Relaxed structures: MgMn2Hg2Te5

In MgMn2Hg2Te5, the spins of the Mn atoms were started parallel, alternating in sign from one plane of Mn to the next, or absent. Indices refer to the conventional cell of the ordered crystal (Cm). The atoms, the lattice and the sizes of the moments relaxed in each state.

MgMn2Hg2Te5 (Cm), spins ferromagnetic, relaxed in r2SCAN (VASP):
{"group": "Cm", "cell": {"a": 15.076, "b": 4.594, "c": 11.175, "beta": 119.54}, "sites": [["Hg", "2a", 0.2998, 0.5, 0.1986], ["Hg", "2a", 0.4008, 0, 0.6045], ["Mg", "2a", 0.1998, 0, 0.7961], ["Mn", "2a", 0, 0, 0.0022], ["Mn", "2a", 0.097, 0.5, 0.3964], ["Te", "2a", 0.0054, 0, 0.2521], ["Te", "2a", 0.1035, 0.5, 0.6458], ["Te", "2a", 0.1941, 0, 0.0423], ["Te", "2a", 0.2949, 0.5, 0.4497], ["Te", "2a", 0.4046, 0, 0.8624]]}

MgMn2Hg2Te5 (Cm), spins ferromagnetic, relaxed in PBEsol (VASP):
{"group": "Cm", "cell": {"a": 14.854, "b": 4.55, "c": 11.033, "beta": 119.55}, "sites": [["Hg", "2a", 0.3004, 0.5, 0.1987], ["Hg", "2a", 0.3998, 0, 0.6047], ["Mg", "2a", 0.2003, 0, 0.7954], ["Mn", "2a", 0, 0, 0.0035], ["Mn", "2a", 0.0961, 0.5, 0.3945], ["Te", "2a", 0.007, 0, 0.2529], ["Te", "2a", 0.1021, 0.5, 0.6413], ["Te", "2a", 0.1928, 0, 0.0431], ["Te", "2a", 0.2929, 0.5, 0.4494], ["Te", "2a", 0.4085, 0, 0.8664]]}

MgMn2Hg2Te5 (Cm), spins alternating (010) planes, relaxed in r2SCAN (VASP):
{"group": "Cm", "cell": {"a": 15.086, "b": 4.594, "c": 11.133, "beta": 119.66}, "sites": [["Hg", "2a", 0.3, 0.5, 0.1974], ["Hg", "2a", 0.4009, 0, 0.6052], ["Mg", "2a", 0.1994, 0, 0.7953], ["Mn", "2a", 0.0981, 0.5, 0.3962], ["Mn", "2a", 0.4996, 0.5, 0.0033], ["Te", "2a", 0.0062, 0, 0.2528], ["Te", "2a", 0.103, 0.5, 0.6445], ["Te", "2a", 0.1931, 0, 0.0418], ["Te", "2a", 0.2952, 0.5, 0.4496], ["Te", "2a", 0.4045, 0, 0.8638]]}

MgMn2Hg2Te5 (Cm), spins alternating (010) planes, relaxed in PBEsol (VASP):
{"group": "Cm", "cell": {"a": 14.872, "b": 4.548, "c": 10.94, "beta": 119.75}, "sites": [["Hg", "2a", 0.3001, 0.5, 0.1978], ["Hg", "2a", 0.4004, 0, 0.6071], ["Mg", "2a", 0.2, 0, 0.793], ["Mn", "2a", 0.001, 0, 0.0069], ["Mn", "2a", 0.0962, 0.5, 0.3913], ["Te", "2a", 0.0075, 0, 0.2533], ["Te", "2a", 0.1008, 0.5, 0.6375], ["Te", "2a", 0.1917, 0, 0.042], ["Te", "2a", 0.2927, 0.5, 0.4502], ["Te", "2a", 0.4094, 0, 0.8709]]}

MgMn2Hg2Te5 (Cm), no spin, relaxed in r2SCAN (VASP):
{"group": "Cm", "cell": {"a": 14.556, "b": 4.504, "c": 10.626, "beta": 120.47}, "sites": [["Hg", "2a", 0.3031, 0.5, 0.199], ["Hg", "2a", 0.4022, 0, 0.6154], ["Mg", "2a", 0.1986, 0, 0.7855], ["Mn", "2a", 0.0017, 0, 0.0144], ["Mn", "2a", 0.0891, 0.5, 0.3707], ["Te", "2a", 0.0205, 0, 0.2616], ["Te", "2a", 0.1012, 0.5, 0.6175], ["Te", "2a", 0.1796, 0, 0.0334], ["Te", "2a", 0.2812, 0.5, 0.4508], ["Te", "2a", 0.4229, 0, 0.9017]]}

MgMn2Hg2Te5 (Cm), no spin, relaxed in PBEsol (VASP):
{"group": "Cm", "cell": {"a": 14.257, "b": 4.464, "c": 10.426, "beta": 119.14}, "sites": [["Hg", "2a", 0.3009, 0.5, 0.1859], ["Hg", "2a", 0.3982, 0, 0.6192], ["Mg", "2a", 0.2008, 0, 0.7804], ["Mn", "2a", 0.0014, 0, 0.0234], ["Mn", "2a", 0.0908, 0.5, 0.369], ["Te", "2a", 0.0253, 0, 0.2721], ["Te", "2a", 0.099, 0.5, 0.6127], ["Te", "2a", 0.1748, 0, 0.029], ["Te", "2a", 0.2807, 0.5, 0.4459], ["Te", "2a", 0.4283, 0, 0.9124]]}
